Relaxed structures: RbNaO

In RbNaO, every Rb atom was replaced by Li, Ag or Tl. Each began in the structure of RbNaO, and the atoms and the lattice relaxed within its symmetry.

RbNaO (P4/nmm), unstable to distortion according to a learned potential, relaxed in PBEsol (Quantum ESPRESSO):
{"group": "P4/nmm", "origin": 2, "cell": {"a": 4.56, "c": 6.422}, "sites": [["Na", "2c", 0.25, 0.25, 0.572], ["O", "2c", 0.25, 0.25, 0.2393], ["Rb", "2a", 0.25, 0.75, 0]]}

LiNaO (P4/nmm), relaxed in PBEsol (Quantum ESPRESSO):
{"group": "P4/nmm", "origin": 2, "cell": {"a": 3.363, "c": 5.342}, "sites": [["Li", "2a", 0.25, 0.75, 0], ["Na", "2c", 0.25, 0.25, 0.643], ["O", "2c", 0.25, 0.25, 0.1987]]}

AgNaO (P4/nmm), unstable to distortion according to a learned potential, relaxed in PBEsol (Quantum ESPRESSO):
{"group": "P4/nmm", "origin": 2, "cell": {"a": 3.733, "c": 6.265}, "sites": [["Ag", "2a", 0.25, 0.75, 0], ["Na", "2c", 0.25, 0.25, 0.6307], ["O", "2c", 0.25, 0.25, 0.2654]]}

TlNaO (P4/nmm), unstable to distortion according to a learned potential, relaxed in PBEsol (Quantum ESPRESSO):
{"group": "P4/nmm", "origin": 2, "cell": {"a": 5.229, "c": 4.414}, "sites": [["Na", "2c", 0.25, 0.25, 0.5545], ["O", "2c", 0.25, 0.25, 0.0618], ["Tl", "2a", 0.25, 0.75, 0]]}
